Relaxed structures from a DFT study of Cr on Ge's site in GeSe2 (I-42d)

They can include metastable forms and reference structures, such as a clean host or a free molecule. Learned potentials proposed many of the starting structures, and made any amorphous part.

A periodic cell (CrGe15Se32, charge -2, net moment 4 μB), relaxed in HSE06:
48
Lattice="-11.5864 0 0 0 -11.5864 0 -5.7932 -5.7932 9.6418" pbc="T T T"
Ge -5.775 -11.592 0.013
Ge -5.794 -5.789 0.003
Se -10.043 -9.92 1.014
Se -1.56 -1.62 1.053
Se -7.219 -7.257 1.187
Se -1.39 -7.209 1.233
Se -10.226 -4.371 1.242
Se -4.373 -4.334 1.203
Se -4.38 -10.141 1.255
Se -7.195 -1.438 1.254
Ge -11.462 -8.7 2.314
Ge -11.745 -2.887 2.33
Ge -5.806 -8.689 2.437
Ge -5.779 -2.893 2.445
Se -10.191 -13.071 3.489
Se -12.986 -10.12 3.493
Se -4.327 -7.264 3.602
Se -7.252 -4.316 3.612
Se -4.346 -13.115 3.72
Se -7.254 -10.067 3.689
Se -10.174 -7.237 3.685
Se -13.013 -4.358 3.71
Ge -14.393 -8.695 4.736
Ge -8.773 -2.887 4.75
Ge -8.695 -8.614 4.875
Ge -14.486 -2.977 4.906
Se -4.259 -10.127 5.934
Se -13.007 -7.214 5.915
Se -10.159 -4.369 5.929
Se -7.332 -13.035 5.952
Se -10.121 -10.12 6.034
Se -13.064 -13.048 6.056
Se -7.287 -7.194 6.123
Se -4.303 -4.407 6.154
Ge -14.481 -11.559 7.215
Ge -8.7 -11.591 7.21
Ge -14.46 -5.938 7.309
Ge -8.693 -5.653 7.299
Se -12.99 -16.001 8.405
Se -15.927 -12.994 8.393
Se -7.234 -10.167 8.377
Se -10.159 -7.187 8.39
Se -10.116 -13.01 8.467
Se -13.045 -10.148 8.464
Se -7.435 -15.832 8.576
Se -15.688 -7.359 8.604
Ge -5.801 -11.585 9.616
Cr -5.778 -5.804 9.607

A periodic cell (CrGe15Se32, charge +2), relaxed in DD-RSH-CAM:
48
Lattice="-11.5864 0 0 0 -11.5864 0 -5.7932 -5.7932 9.6418" pbc="T T T"
Ge -5.791 -11.591 0.015
Cr -11.574 -0.008 0.001
Se -10.283 -10.238 1.127
Se -1.435 -7.306 1.136
Se -10.151 -4.299 1.132
Se -4.361 -10.145 1.197
Se -7.224 -7.251 1.204
Se -4.395 -4.347 1.203
Se -7.239 -1.445 1.178
Se -1.307 -1.328 1.152
Ge -5.79 -8.684 2.395
Ge -5.809 -2.887 2.391
Ge -11.656 -8.651 2.476
Ge -11.517 -2.94 2.452
Se -13.088 -4.311 3.521
Se -4.343 -13.023 3.561
Se -7.243 -10.121 3.585
Se -10.136 -7.267 3.585
Se -4.327 -7.272 3.599
Se -7.248 -4.304 3.613
Se -10.137 -13.063 3.668
Se -13.019 -10.123 3.68
Ge -2.907 -14.443 4.766
Ge -8.683 -8.714 4.801
Ge -2.925 -8.692 4.843
Ge -8.655 -14.476 4.859
Se -4.325 -4.352 5.941
Se -13.068 -13.059 6.022
Se -10.101 -10.138 6.026
Se -7.261 -7.229 5.978
Se -7.246 -13.058 6.09
Se -4.334 -10.136 6.054
Se -13.06 -7.282 6.095
Se -10.107 -4.322 6.082
Ge -14.43 -5.708 7.149
Ge -14.482 -11.601 7.234
Ge -8.722 -5.851 7.191
Ge -8.685 -11.576 7.252
Se -15.934 -13.025 8.443
Se -10.133 -12.995 8.442
Se -13.036 -10.168 8.417
Se -7.228 -10.142 8.447
Se -7.122 -16.068 8.521
Se -13.076 -15.944 8.494
Se -10.066 -7.231 8.514
Se -16.029 -7.081 8.49
Ge -11.604 -11.588 9.637
Ge -5.793 -11.59 9.619

A periodic cell (CrGe15Se32, net moment 2 μB), relaxed in DD-RSH-CAM:
48
Lattice="-11.5864 0 0 0 -11.5864 0 -5.7932 -5.7932 9.6418" pbc="T T T"
Ge -5.795 -11.582 0.004
Ge -5.796 -5.794 0.003
Se -4.37 -10.15 1.222
Se -10.17 -10.098 1.161
Se -7.216 -7.251 1.203
Se -1.424 -7.247 1.196
Se -10.173 -4.35 1.197
Se -4.379 -4.34 1.204
Se -1.434 -1.498 1.159
Se -7.222 -1.442 1.203
Ge -11.569 -8.675 2.405
Ge -5.787 -8.685 2.414
Ge -11.612 -2.915 2.4
Ge -5.799 -2.888 2.407
Se -10.143 -13.066 3.575
Se -4.335 -13.067 3.611
Se -13.016 -10.107 3.601
Se -7.232 -10.091 3.638
Se -4.331 -7.271 3.615
Se -10.15 -7.25 3.638
Se -13.032 -4.339 3.636
Se -7.237 -4.305 3.623
Ge -8.707 -14.476 4.811
Ge -14.462 -8.69 4.817
Ge -8.692 -8.669 4.83
Ge -2.901 -2.912 4.822
Se -13.064 -13.045 6.02
Se -7.281 -13.042 6.023
Se -10.113 -10.138 6.014
Se -4.307 -10.14 6.011
Se -13.036 -7.236 6.006
Se -7.277 -7.225 6.048
Se -4.32 -4.355 6.041
Se -10.135 -4.342 5.999
Ge -14.482 -11.593 7.222
Ge -8.692 -11.579 7.224
Ge -14.463 -5.804 7.226
Ge -8.705 -5.759 7.232
Se -13.026 -15.956 8.432
Se -15.938 -13.009 8.424
Se -10.13 -12.997 8.442
Se -13.038 -10.175 8.434
Se -7.232 -10.164 8.423
Se -10.132 -7.199 8.441
Se -7.276 -15.958 8.486
Se -15.871 -7.216 8.465
Ge -5.796 -11.59 9.634
Cr -5.791 -5.807 9.639

A periodic cell (CrGe15Se32, charge -1, net moment 3 μB), relaxed in DD-RSH-CAM:
48
Lattice="-11.5864 0 0 0 -11.5864 0 -5.7932 -5.7932 9.6418" pbc="T T T"
Ge -5.783 -11.582 0.022
Ge -5.796 -5.795 0.011
Se -10.193 -10.163 1.128
Se -1.415 -1.432 1.112
Se -7.217 -7.257 1.206
Se -1.406 -7.235 1.217
Se -10.198 -4.359 1.217
Se -4.375 -4.342 1.209
Se -7.195 -1.442 1.247
Se -4.38 -10.148 1.268
Ge -11.647 -2.853 2.341
Ge -11.542 -8.729 2.351
Ge -5.805 -8.692 2.445
Ge -5.779 -2.893 2.44
Se -10.129 -13.051 3.523
Se -13.029 -10.119 3.562
Se -10.153 -7.279 3.614
Se -4.344 -7.269 3.627
Se -13.018 -4.308 3.62
Se -7.231 -4.314 3.631
Se -4.337 -13.088 3.677
Se -7.25 -10.085 3.683
Ge -14.435 -8.687 4.793
Ge -8.742 -2.894 4.777
Ge -8.701 -8.648 4.86
Ge -14.475 -2.938 4.861
Se -13 -7.217 5.931
Se -10.178 -4.367 5.911
Se -13.057 -13.051 6.048
Se -7.317 -13.045 5.998
Se -10.121 -10.124 6.045
Se -4.277 -10.135 5.999
Se -7.307 -7.179 6.08
Se -4.281 -4.404 6.09
Ge -14.477 -11.586 7.232
Ge -8.7 -11.587 7.229
Ge -14.419 -5.877 7.271
Ge -8.745 -5.688 7.255
Se -12.984 -15.968 8.418
Se -15.934 -13.009 8.418
Se -7.234 -10.168 8.41
Se -10.164 -7.19 8.415
Se -7.475 -15.838 8.544
Se -10.126 -13.006 8.464
Se -13.039 -10.165 8.456
Se -15.666 -7.309 8.582
Cr -5.8 -5.792 9.412
Ge -5.798 -11.592 9.629

A periodic cell (CrGe15Se32, charge -2, net moment 4 μB), relaxed in DD-RSH-CAM:
48
Lattice="-11.5864 0 0 0 -11.5864 0 -5.7932 -5.7932 9.6418" pbc="T T T"
Ge -5.78 -11.59 0.016
Ge -5.796 -5.788 0.007
Se -10.023 -9.903 1.041
Se -1.577 -1.642 1.079
Se -7.219 -7.258 1.185
Se -1.391 -7.214 1.234
Se -10.224 -4.369 1.243
Se -4.371 -4.334 1.201
Se -4.38 -10.144 1.256
Se -7.191 -1.44 1.257
Ge -11.45 -8.684 2.322
Ge -11.75 -2.9 2.337
Ge -5.808 -8.691 2.432
Ge -5.778 -2.896 2.445
Se -10.197 -13.081 3.488
Se -12.978 -10.097 3.494
Se -4.325 -7.274 3.596
Se -7.257 -4.309 3.611
Se -4.355 -13.116 3.725
Se -7.247 -10.062 3.698
Se -10.172 -7.227 3.702
Se -13.015 -4.361 3.724
Ge -14.396 -8.694 4.744
Ge -8.776 -2.887 4.753
Ge -8.695 -8.615 4.876
Ge -14.49 -2.974 4.907
Se -7.332 -13.029 5.942
Se -4.26 -10.137 5.929
Se -12.992 -7.216 5.901
Se -10.17 -4.369 5.917
Se -10.119 -10.118 6.036
Se -13.063 -13.052 6.056
Se -7.294 -7.187 6.12
Se -4.291 -4.415 6.155
Ge -14.479 -11.562 7.21
Ge -8.701 -11.593 7.206
Ge -14.448 -5.951 7.297
Ge -8.705 -5.646 7.286
Se -12.991 -16.008 8.397
Se -15.928 -12.984 8.395
Se -7.233 -10.177 8.376
Se -10.16 -7.176 8.392
Se -7.454 -15.813 8.544
Se -10.116 -13.002 8.47
Se -13.046 -10.154 8.462
Se -15.67 -7.375 8.581
Ge -5.802 -11.585 9.624
Cr -5.781 -5.802 9.607

A periodic cell (CrGe15Se32, charge +2), relaxed in HSE06:
48
Lattice="-11.5864 0 0 0 -11.5864 0 -5.7932 -5.7932 9.6418" pbc="T T T"
Cr -11.564 -11.59 0.018
Ge -0.015 -5.783 0.008
Se -10.175 -10.124 1.143
Se -1.404 -1.474 1.11
Se -4.366 -10.16 1.212
Se -7.237 -7.257 1.197
Se -1.432 -7.283 1.194
Se -4.392 -4.362 1.207
Se -10.16 -4.337 1.208
Se -7.238 -1.447 1.161
Ge -5.801 -8.689 2.397
Ge -11.603 -2.908 2.43
Ge -5.818 -2.892 2.391
Ge -11.565 -8.663 2.453
Se -4.34 -13.055 3.569
Se -10.175 -13.03 3.617
Se -12.968 -10.144 3.64
Se -7.246 -10.101 3.632
Se -4.286 -7.276 3.559
Se -13.054 -4.345 3.619
Se -7.273 -4.298 3.604
Se -10.139 -7.218 3.652
Ge -8.702 -14.444 4.82
Ge -14.452 -8.716 4.815
Ge -8.673 -8.652 4.843
Ge -2.948 -2.911 4.807
Se -13.096 -13.08 6.032
Se -10.108 -10.118 6.036
Se -4.332 -10.127 6.014
Se -13.019 -7.263 6.018
Se -7.225 -7.201 6.025
Se -4.358 -4.42 5.982
Se -10.123 -4.331 6.021
Se -7.269 -13.041 6.056
Ge -14.51 -11.598 7.218
Ge -14.449 -5.797 7.192
Ge -8.681 -5.764 7.221
Ge -8.697 -11.577 7.255
Se -13.038 -15.947 8.418
Se -15.964 -13.012 8.437
Se -10.139 -13.016 8.441
Se -13.039 -10.165 8.401
Se -7.232 -10.136 8.44
Se -7.205 -15.967 8.522
Se -15.889 -7.181 8.523
Se -10.08 -7.206 8.457
Ge -11.608 -11.596 9.632
Ge -11.588 -5.787 9.628

A periodic cell (CrGe15Se32, charge +1, net moment 1 μB), relaxed in HSE06:
48
Lattice="-11.5864 0 0 0 -11.5864 0 -5.7932 -5.7932 9.6418" pbc="T T T"
Ge -5.795 -11.575 0.007
Cr -11.579 -0.007 -0.001
Se -1.404 -1.454 1.127
Se -10.195 -10.153 1.152
Se -4.348 -10.163 1.219
Se -7.202 -7.263 1.2
Se -1.422 -7.277 1.173
Se -10.175 -4.329 1.187
Se -4.395 -4.334 1.199
Se -7.24 -1.426 1.194
Ge -11.578 -8.664 2.433
Ge -5.76 -8.68 2.412
Ge -11.609 -2.927 2.425
Ge -5.824 -2.892 2.4
Se -4.352 -13.057 3.594
Se -10.179 -13.049 3.61
Se -7.21 -10.094 3.632
Se -4.301 -7.262 3.608
Se -10.125 -7.239 3.612
Se -13.076 -4.351 3.598
Se -7.268 -4.307 3.617
Se -12.977 -10.12 3.651
Ge -8.711 -14.462 4.819
Ge -14.465 -8.7 4.829
Ge -8.67 -8.669 4.815
Ge -2.931 -2.911 4.804
Se -13.078 -13.074 6.017
Se -7.273 -13.054 6.046
Se -10.1 -10.121 6.009
Se -4.316 -10.15 6.015
Se -13.026 -7.259 6.038
Se -7.258 -7.194 6.019
Se -4.335 -4.392 6.012
Se -10.145 -4.32 6.025
Ge -14.488 -11.609 7.223
Ge -8.688 -11.565 7.23
Ge -14.446 -5.791 7.21
Ge -8.72 -5.775 7.211
Se -13.045 -15.94 8.446
Se -15.949 -13.024 8.43
Se -10.126 -12.993 8.434
Se -13.047 -10.179 8.421
Se -7.219 -10.142 8.424
Se -7.227 -15.983 8.507
Se -15.898 -7.179 8.52
Se -10.109 -7.204 8.466
Ge -11.595 -11.587 9.633
Ge -5.796 -11.587 9.629

A periodic cell (CrGe15Se32, charge +1, net moment 1 μB), relaxed in DD-RSH-CAM:
48
Lattice="-11.5864 0 0 0 -11.5864 0 -5.7932 -5.7932 9.6418" pbc="T T T"
Ge -11.583 -5.796 0.006
Se -10.11 -9.97 1.036
Se -1.478 -1.638 0.994
Se -4.351 -10.188 1.231
Se -7.202 -7.263 1.193
Se -1.409 -7.249 1.218
Se -10.181 -4.358 1.233
Se -4.393 -4.331 1.195
Se -7.239 -1.402 1.215
Ge -5.758 -8.671 2.407
Ge -11.513 -8.643 2.419
Ge -11.669 -2.951 2.407
Ge -5.823 -2.895 2.398
Se -10.228 -13.041 3.545
Se -4.348 -13.097 3.625
Se -12.933 -10.137 3.58
Se -4.27 -7.286 3.592
Se -7.29 -4.286 3.606
Se -7.195 -10.06 3.667
Se -10.117 -7.212 3.666
Se -13.075 -4.381 3.651
Ge -8.751 -14.433 4.782
Ge -14.421 -8.735 4.789
Ge -8.641 -8.619 4.857
Ge -2.951 -2.963 4.851
Se -13.09 -13.11 6.042
Se -7.3 -13.038 6.013
Se -4.288 -10.162 5.982
Se -10.083 -10.088 6.02
Se -13 -7.269 5.976
Se -10.183 -4.306 5.962
Se -7.25 -7.133 6.085
Se -4.353 -4.446 6.074
Ge -14.482 -11.614 7.219
Ge -8.692 -11.555 7.228
Ge -14.429 -5.866 7.221
Ge -8.757 -5.7 7.22
Se -13.032 -15.961 8.407
Se -15.97 -13.022 8.41
Se -10.119 -12.988 8.435
Se -13.051 -10.187 8.429
Se -7.201 -10.147 8.421
Se -10.143 -7.19 8.41
Se -7.457 -15.881 8.648
Se -15.687 -7.269 8.667
Ge -11.591 -11.588 9.634
Ge -11.592 -5.784 9.628
Cr -5.786 -5.788 9.625
